Relaxed structures: NaHS

In NaHS, every S atom was replaced by O, Se or Te. Each began in the structure of NaHS, and the atoms and the lattice relaxed within its symmetry.

NaHS (P4/nmm), unstable to distortion according to a learned potential, relaxed in HSE06+D3 (VASP):
{"group": "P4/nmm", "origin": 2, "cell": {"a": 5.318, "c": 4.062}, "sites": [["H", "2c", 0.25, 0.25, 0.5556], ["Na", "2a", 0.25, 0.75, 0], ["S", "2c", 0.25, 0.25, 0.2267]]}

NaHS (P4/nmm), unstable to distortion according to a learned potential, relaxed in rev-vdW-DF2 (VASP):
{"group": "P4/nmm", "origin": 2, "cell": {"a": 5.334, "c": 3.984}, "sites": [["H", "2c", 0.25, 0.25, 0.5742], ["Na", "2a", 0.25, 0.75, 0], ["S", "2c", 0.25, 0.25, 0.2351]]}

NaHS (P4/nmm), unstable to distortion according to a learned potential, relaxed in r2SCAN+D3(BJ) (VASP):
{"group": "P4/nmm", "origin": 2, "cell": {"a": 5.271, "c": 3.922}, "sites": [["H", "2c", 0.25, 0.25, 0.5838], ["Na", "2a", 0.25, 0.75, 0], ["S", "2c", 0.25, 0.25, 0.2425]]}

NaHS (P4/nmm), unstable to distortion according to a learned potential, relaxed in LDA (GPAW):
{"group": "P4/nmm", "origin": 2, "cell": {"a": 5.22, "c": 3.695}, "sites": [["H", "2c", 0.25, 0.25, 0.6189], ["Na", "2a", 0.25, 0.75, 0], ["S", "2c", 0.25, 0.25, 0.2504]]}

NaHS (P4/nmm), unstable to distortion according to a learned potential, relaxed in BEEF-vdW (VASP) (doubtful: it relaxed to a cell whose proportions differ from the given one's by over 8%):
{"group": "P4/nmm", "origin": 2, "cell": {"a": 5.359, "c": 4.666}, "sites": [["H", "2c", 0.25, 0.25, 0.489], ["Na", "2a", 0.25, 0.75, 0], ["S", "2c", 0.25, 0.25, 0.2021]]}

NaHS (P4/nmm), unstable to distortion according to a learned potential, relaxed in r2SCAN+D4 (VASP):
{"group": "P4/nmm", "origin": 2, "cell": {"a": 5.31, "c": 4.02}, "sites": [["H", "2c", 0.25, 0.25, 0.566], ["Na", "2a", 0.25, 0.75, 0], ["S", "2c", 0.25, 0.25, 0.2328]]}

NaHO (P4/nmm), unstable to distortion according to a learned potential, relaxed in HSE06+D3 (VASP):
{"group": "P4/nmm", "origin": 2, "cell": {"a": 4.406, "c": 3.243}, "sites": [["H", "2c", 0.25, 0.25, 0.5277], ["Na", "2a", 0.25, 0.75, 0], ["O", "2c", 0.25, 0.25, 0.231]]}

NaHO (P4/nmm), unstable to distortion according to a learned potential, relaxed in rev-vdW-DF2 (VASP):
{"group": "P4/nmm", "origin": 2, "cell": {"a": 4.45, "c": 3.27}, "sites": [["H", "2c", 0.25, 0.25, 0.5294], ["Na", "2a", 0.25, 0.75, 0], ["O", "2c", 0.25, 0.25, 0.2309]]}

NaHO (P4/nmm), unstable to distortion according to a learned potential, relaxed in r2SCAN+D3(BJ) (VASP):
{"group": "P4/nmm", "origin": 2, "cell": {"a": 4.385, "c": 3.041}, "sites": [["H", "2c", 0.25, 0.25, 0.5702], ["Na", "2a", 0.25, 0.75, 0], ["O", "2c", 0.25, 0.25, 0.2523]]}

NaHO (P4/nmm), unstable to distortion according to a learned potential, relaxed in r2SCAN+D4 (VASP):
{"group": "P4/nmm", "origin": 2, "cell": {"a": 4.406, "c": 3.11}, "sites": [["H", "2c", 0.25, 0.25, 0.5543], ["Na", "2a", 0.25, 0.75, 0], ["O", "2c", 0.25, 0.25, 0.2435]]}

NaHSe (P4/nmm), unstable to distortion according to a learned potential, relaxed in BEEF-vdW (VASP) (doubtful: it relaxed to a cell whose proportions differ from the given one's by over 8%):
{"group": "P4/nmm", "origin": 2, "cell": {"a": 5.635, "c": 4.829}, "sites": [["H", "2c", 0.25, 0.25, 0.5051], ["Na", "2a", 0.25, 0.75, 0], ["Se", "2c", 0.25, 0.25, 0.1998]]}

NaHSe (P4/nmm), unstable to distortion according to a learned potential, relaxed in r2SCAN+D4 (VASP):
{"group": "P4/nmm", "origin": 2, "cell": {"a": 5.531, "c": 4.163}, "sites": [["H", "2c", 0.25, 0.25, 0.5886], ["Na", "2a", 0.25, 0.75, 0], ["Se", "2c", 0.25, 0.25, 0.2367]]}

NaHTe (P4/nmm), unstable to distortion according to a learned potential, relaxed in rev-vdW-DF2 (VASP) (doubtful: two programs disagree under rev-vdW-DF2):
{"group": "P4/nmm", "origin": 2, "cell": {"a": 5.943, "c": 4.425}, "sites": [["H", "2c", 0.25, 0.25, 0.632], ["Na", "2a", 0.25, 0.75, 0], ["Te", "2c", 0.25, 0.25, 0.2512]]}

NaHTe (P4/nmm), unstable to distortion according to a learned potential, relaxed in r2SCAN+D3(BJ) (VASP) (doubtful: two programs disagree under rev-vdW-DF2):
{"group": "P4/nmm", "origin": 2, "cell": {"a": 5.88, "c": 4.408}, "sites": [["H", "2c", 0.25, 0.25, 0.6313], ["Na", "2a", 0.25, 0.75, 0], ["Te", "2c", 0.25, 0.25, 0.2547]]}

NaHTe (P4/nmm), unstable to distortion according to a learned potential, relaxed in LDA (GPAW):
{"group": "P4/nmm", "origin": 2, "cell": {"a": 5.795, "c": 4.173}, "sites": [["H", "2c", 0.25, 0.25, 0.6659], ["Na", "2a", 0.25, 0.75, 0], ["Te", "2c", 0.25, 0.25, 0.263]]}

NaHTe (P4/nmm), unstable to distortion according to a learned potential, relaxed in BEEF-vdW (VASP) (doubtful: it relaxed to a cell whose proportions differ from the given one's by over 8%):
{"group": "P4/nmm", "origin": 2, "cell": {"a": 6.04, "c": 5.009}, "sites": [["H", "2c", 0.25, 0.25, 0.5486], ["Na", "2a", 0.25, 0.75, 0], ["Te", "2c", 0.25, 0.25, 0.2147]]}

NaHTe (P4/nmm), unstable to distortion according to a learned potential, relaxed in r2SCAN+D4 (VASP):
{"group": "P4/nmm", "origin": 2, "cell": {"a": 5.91, "c": 4.452}, "sites": [["H", "2c", 0.25, 0.25, 0.6233], ["Na", "2a", 0.25, 0.75, 0], ["Te", "2c", 0.25, 0.25, 0.2502]]}

NaHSe (P4/nmm), held on the lattice of NaHS, relaxed in HSE06+D3 (VASP):
{"group": "P4/nmm", "origin": 2, "cell": {"a": 5.316, "c": 4.072}, "sites": [["H", "2c", 0.25, 0.25, 0.6186], ["Na", "2a", 0.25, 0.75, 0], ["Se", "2c", 0.25, 0.25, 0.2599]]}

NaHSe (P4/nmm), held on the lattice of NaHS, relaxed in rev-vdW-DF2 (VASP):
{"group": "P4/nmm", "origin": 2, "cell": {"a": 5.334, "c": 3.982}, "sites": [["H", "2c", 0.25, 0.25, 0.6428], ["Na", "2a", 0.25, 0.75, 0], ["Se", "2c", 0.25, 0.25, 0.2705]]}

NaHSe (P4/nmm), held on the lattice of NaHS, relaxed in r2SCAN+D3(BJ) (VASP):
{"group": "P4/nmm", "origin": 2, "cell": {"a": 5.272, "c": 3.915}, "sites": [["H", "2c", 0.25, 0.25, 0.6494], ["Na", "2a", 0.25, 0.75, 0], ["Se", "2c", 0.25, 0.25, 0.2761]]}

NaHSe (P4/nmm), held on the lattice of NaHS, relaxed in BEEF-vdW (VASP) (doubtful: it relaxed to a cell whose proportions differ from the given one's by over 8%):
{"group": "P4/nmm", "origin": 2, "cell": {"a": 5.359, "c": 4.662}, "sites": [["H", "2c", 0.25, 0.25, 0.5503], ["Na", "2a", 0.25, 0.75, 0], ["Se", "2c", 0.25, 0.25, 0.2349]]}

NaHSe (P4/nmm), held on the lattice of NaHS, relaxed in r2SCAN+D4 (VASP):
{"group": "P4/nmm", "origin": 2, "cell": {"a": 5.305, "c": 4.028}, "sites": [["H", "2c", 0.25, 0.25, 0.6296], ["Na", "2a", 0.25, 0.75, 0], ["Se", "2c", 0.25, 0.25, 0.2666]]}
